Relaxed structures: GeSi5

One point defect at a time was put into GeSi5: Si vacancy (next to 4 Si); Si-on-Ge antisite; Si interstitial. The perfect cell has 30 atoms. Its lattice was held, and the atoms relaxed.

A neutral Si-on-Ge antisite in GeSi5 (Imm2), 30-atom cell, relaxed in PBEsol (GPAW):
30
Lattice="5.8143 -5.8091 2.7377 -5.8143 -5.8091 -2.7377 7.7524 0 -5.4754" pbc="T T T"
Si 5.814 -9.683 -5.478
Si 1.941 -5.809 -5.514
Si 5.82 -5.809 -5.515
Si 5.814 -1.935 -5.478
Si 3.877 -9.68 -4.118
Si 7.746 -9.679 -4.11
Ge -0.005 -5.809 -4.111
Ge 3.882 -5.809 -4.103
Ge 7.763 -5.809 -4.109
Si 3.877 -1.938 -4.118
Si 7.746 -1.939 -4.11
Si 0.003 -7.771 -2.713
Si 3.881 -7.782 -2.72
Si 7.745 -7.775 -2.717
Si 0.003 -3.848 -2.713
Si 3.881 -3.837 -2.72
Si 7.745 -3.843 -2.717
Si -1.937 -7.756 -1.369
Si 1.946 -7.748 -1.366
Si 5.811 -7.749 -1.359
Si -1.937 -3.862 -1.369
Si 1.946 -3.87 -1.366
Si 5.811 -3.869 -1.359
Si 1.937 -9.651 0.022
Si 1.973 -5.809 -0.021
Si 5.781 -5.809 -0.018
Si 9.679 -5.809 -0.044
Si 1.937 -1.967 0.022
Si 3.877 -5.809 1.368
Ge 7.74 -5.809 1.371

A neutral Si interstitial in GeSi5 (Imm2), 30-atom cell, relaxed in PBEsol (GPAW):
31
Lattice="5.8143 -5.8091 2.7377 -5.8143 -5.8091 -2.7377 7.7524 0 -5.4754" pbc="T T T"
Si 5.776 -9.648 -5.463
Si 1.934 -5.818 -5.543
Si 5.866 -5.802 -5.537
Si 5.847 -1.975 -5.449
Ge 3.898 -5.682 -4.2
Si 3.886 -2.022 -4.16
Si 3.852 -9.668 -4.109
Si 7.64 -9.671 -4.058
Ge 0.034 -5.864 -4.088
Ge 7.771 -5.807 -4.101
Si 7.77 -1.955 -4.103
Si 3.888 -7.638 -2.814
Si 3.892 -0.081 -2.835
Si 0.002 -7.823 -2.687
Si 7.742 -7.766 -2.715
Si 0.053 -3.84 -2.696
Si 3.901 -3.831 -2.69
Si 7.745 -3.843 -2.713
Si 3.764 -9.66 -1.425
Si 1.945 -7.751 -1.367
Si -1.926 -7.75 -1.351
Si 5.815 -7.726 -1.37
Si -1.927 -3.861 -1.363
Si 5.831 -3.872 -1.365
Ge 1.905 -0.047 -1.355
Si 1.998 -3.882 -1.333
Si 1.964 -5.822 -0.021
Si 5.792 -5.794 -0.038
Si 1.846 -9.652 0.12
Si 1.962 -1.998 0.056
Ge 3.882 -5.819 1.397
